Relaxed structures: Mg2Cd2S3Se

In Mg2Cd2S3Se, one Cd atom in 8 (next to 1 S and 3 Se) was replaced by Au or Hg. All runs used one cell of 32 atoms, in which the atoms and the lattice relaxed.

Au substituting for Cd (next to 1 S and 3 Se) in Mg2Cd2S3Se (R3m), 1 in 8, spin-polarized, relaxed in r2SCAN:
{"group": "R3m", "cell": {"a": 8.197, "c": 40.639}, "sites": [["Au", "3a", 0, 0, 0.0081], ["Cd", "3a", 0, 0, 0.5003], ["Cd", "9b", 0.1669, 0.3338, 0.8324], ["Cd", "9b", 0.1674, 0.3348, 0.3364], ["Mg", "3a", 0, 0, 0.2464], ["Mg", "3a", 0, 0, 0.7502], ["Mg", "9b", 0.1671, 0.3341, 0.0836], ["Mg", "9b", 0.1675, 0.3351, 0.5803], ["S", "3a", 0, 0, 0.0679], ["S", "3a", 0, 0, 0.5631], ["S", "3a", 0, 0, 0.8104], ["S", "9b", 0.0001, 0.5001, 0.5619], ["S", "9b", 0.1668, 0.3336, 0.3987], ["S", "9b", 0.1676, 0.3352, 0.144], ["Se", "3a", 0, 0, 0.3097], ["Se", "9b", 0.1725, 0.345, 0.644]]}

Au substituting for Cd (next to 1 S and 3 Se) in Mg2Cd2S3Se (R3m), 1 in 8, spin-polarized, relaxed in PBEsol:
{"group": "R3m", "cell": {"a": 8.164, "c": 40.289}, "sites": [["Au", "3a", 0, 0, 0.9918], ["Cd", "3a", 0, 0, 0.4998], ["Cd", "9b", 0.0005, 0.5002, 0.501], ["Cd", "9b", 0.0024, 0.5012, 0.9971], ["Mg", "3a", 0, 0, 0.2499], ["Mg", "3a", 0, 0, 0.7538], ["Mg", "9b", 0.001, 0.5005, 0.2499], ["Mg", "9b", 0.0016, 0.5008, 0.7532], ["S", "3a", 0, 0, 0.1893], ["S", "3a", 0, 0, 0.4371], ["S", "3a", 0, 0, 0.9322], ["S", "9b", 0.0004, 0.5002, 0.9348], ["S", "9b", 0.0019, 0.5009, 0.189], ["S", "9b", 0.1668, 0.3335, 0.7716], ["Se", "3a", 0, 0, 0.6899], ["Se", "9b", 0.0133, 0.5066, 0.6888]]}

Hg substituting for Cd (next to 1 S and 3 Se) in Mg2Cd2S3Se (R3m), 1 in 8, relaxed in r2SCAN:
{"group": "R3m", "cell": {"a": 8.251, "c": 40.511}, "sites": [["Cd", "3a", 0, 0, 0.5005], ["Cd", "9b", 0, 0.5, 0.5006], ["Cd", "9b", 0.167, 0.334, 0.3299], ["Hg", "3a", 0, 0, 0.996], ["Mg", "3a", 0, 0, 0.2496], ["Mg", "3a", 0, 0, 0.7532], ["Mg", "9b", 0.0004, 0.5002, 0.7533], ["Mg", "9b", 0.0009, 0.5004, 0.2495], ["S", "3a", 0, 0, 0.1891], ["S", "3a", 0, 0, 0.4376], ["S", "3a", 0, 0, 0.933], ["S", "9b", 0, 0.5, 0.9339], ["S", "9b", 0.0001, 0.5, 0.4377], ["S", "9b", 0.0003, 0.5001, 0.189], ["Se", "3a", 0, 0, 0.6897], ["Se", "9b", 0.1677, 0.3355, 0.0231]]}

Hg substituting for Cd (next to 1 S and 3 Se) in Mg2Cd2S3Se (R3m), 1 in 8, relaxed in PBEsol:
{"group": "R3m", "cell": {"a": 8.219, "c": 40.169}, "sites": [["Cd", "3a", 0, 0, 0.4994], ["Cd", "9b", 0.0006, 0.5003, 0.0035], ["Cd", "9b", 0.1667, 0.3334, 0.8326], ["Hg", "3a", 0, 0, 0.0039], ["Mg", "3a", 0, 0, 0.2466], ["Mg", "3a", 0, 0, 0.7503], ["Mg", "9b", 0.1668, 0.3336, 0.5798], ["Mg", "9b", 0.167, 0.3341, 0.0837], ["S", "3a", 0, 0, 0.0668], ["S", "3a", 0, 0, 0.5622], ["S", "3a", 0, 0, 0.8113], ["S", "9b", 0.1667, 0.3334, 0.3994], ["S", "9b", 0.1667, 0.3334, 0.8955], ["S", "9b", 0.1668, 0.3335, 0.1446], ["Se", "3a", 0, 0, 0.3107], ["Se", "9b", 0.0023, 0.5011, 0.3105]]}
